Crystal record: NaAlSTe (I212121)

NaAlSTe was built from AgAlSTe (I212121) by replacing Ag by Na.

PBEsol: plane-wave DFT (VASP), gave the structure
HSE06: hybrid DFT (VASP), at the PBEsol geometry
PET-OMat-S: machine-learned potential, relaxed for itself

Computing times, on virtual CPUs of a shared Intel Xeon server
Method | k-points | One run
PBEsol (VASP) | 6×6×6 | not given
r2SCAN (GPAW) | 6×6×6 | 2.6 min on 6 CPUs
M11 (VASP) | 3×3×3 | not given
HSE06 (VASP) | 3×3×3 | not given
PET-OMat-S | n/a | under 1 s on 1 CPU
One run is the wall time to compute the 8-atom cell from scratch, at fixed geometry with those k-points, plus any analysis of its bands, orbitals and charges, which differs between methods. Semilocal runs correct the energies, forces and stresses of HSE06 (VASP) for a coarse k-mesh, and a single run's time leaves them out.

The cell's proportions changed by 31% as it relaxed. Spin-orbit coupling is left out of the properties listed below, though the crystal holds Te. The formation energy's elemental references include the S8 molecule. The HSE06 k-mesh is coarse, which can put its gap about 0.05 eV off.

The crystal is orthorhombic (I212121). Its primitive cell in extended XYZ format, in Å:
8
Lattice="-3.2374 3.4499 4.7804 3.2374 -3.4499 4.7804 3.2374 3.4499 -4.7804" pbc="T T T"
Al 3.237 1.725 1.042
Al 3.237 -1.725 3.739
S 1.619 0.528 0
S 1.619 -0.528 4.78
Na 0 5.175 0.555
Na 0 1.725 4.225
Te 1.819 3.45 2.39
Te 4.656 0 2.39

Al has 2 S at 2.27 and 2 Te at 2.61 Å.

At 0 K, PET-OMat-S finds a vibration that is very soft or unstable.

Property | Method and value
Band gap (eV) | PBEsol gives 2.58, HSE06 gives 3.57
Formation energy (eV/atom) | PBEsol gives −0.899, PET-OMat-S gives −0.938
Volume per atom (Å³) | PBEsol gives 26.70, PET-OMat-S gives 28.16
Bulk modulus (GPa) | PET-OMat-S gives 25
Harmonic-mean electron mass (m_e) | PBEsol gives 0.244, HSE06 gives 0.266

In PBEsol the gap is direct; the valence edge is mainly Te p and S p; the conduction edge is mainly Te s, Na s and S s. M11 typically makes a semiconductor's gap 4.2 eV too wide. The hybrid M11 in the program VASP disagrees on the band gap, giving 8.03 eV.